Relaxed structures: TaWS3Se

In TaWS3Se, one Ta atom in 4 was replaced by V, Nb or Sb. All runs used one cell of 24 atoms, in which the atoms and the lattice relaxed.

V substituting for Ta in TaWS3Se (P3m1), 1 in 4, spin-polarized, relaxed in PBE+D3(BJ) (GPAW):
{"group": "P3m1", "cell": {"a": 6.477, "c": 12.209}, "sites": [["S", "1a", 0, 0, 0.6202], ["S", "1a", 0, 0, 0.8731], ["S", "1c", "2/3", "1/3", 0.3858], ["S", "3d", 0.0001, 0.5, 0.8733], ["S", "3d", 0.1616, 0.3231, 0.3841], ["S", "3d", 0.5001, 0.0001, 0.6201], ["Se", "1c", "2/3", "1/3", 0.1163], ["Se", "3d", 0.163, 0.326, 0.1164], ["Ta", "3d", 0.0042, 0.5021, 0.2594], ["V", "1a", 0, 0, 0.2581], ["W", "1c", "2/3", "1/3", 0.7467], ["W", "3d", 0.1667, 0.3334, 0.7466]]}

Nb substituting for Ta in TaWS3Se (P3m1), 1 in 4, relaxed in PBE+D3(BJ) (GPAW):
{"group": "P3m1", "cell": {"a": 6.509, "c": 12.224}, "sites": [["Nb", "1a", 0, 0, 0.2577], ["S", "1a", 0, 0, 0.6209], ["S", "1a", 0, 0, 0.8728], ["S", "1c", "2/3", "1/3", 0.3857], ["S", "3d", 0.1664, 0.3329, 0.3864], ["S", "3d", 0.5, 0, 0.6209], ["S", "3d", 0.5, 0.0001, 0.8728], ["Se", "1c", "2/3", "1/3", 0.1157], ["Se", "3d", 0.1669, 0.3337, 0.1142], ["Ta", "3d", 0.0024, 0.5012, 0.259], ["W", "1c", "2/3", "1/3", 0.7468], ["W", "3d", 0.1667, 0.3334, 0.7468]]}

Sb substituting for Ta in TaWS3Se (P3m1), 1 in 4, relaxed in PBE+D3(BJ) (GPAW):
{"group": "P3m1", "cell": {"a": 6.557, "c": 12.331}, "sites": [["S", "1a", 0, 0, 0.622], ["S", "1a", 0, 0, 0.8706], ["S", "1c", "2/3", "1/3", 0.3824], ["S", "3d", 0.177, 0.3539, 0.3922], ["S", "3d", 0.5001, 0.0002, 0.622], ["S", "3d", 0.5002, 0.0005, 0.8705], ["Sb", "1a", 0, 0, 0.2619], ["Se", "1c", "2/3", "1/3", 0.1206], ["Se", "3d", 0.178, 0.3561, 0.1088], ["Ta", "3d", 0.0104, 0.5052, 0.2591], ["W", "1c", "2/3", "1/3", 0.7462], ["W", "3d", 0.1667, 0.3333, 0.7463]]}
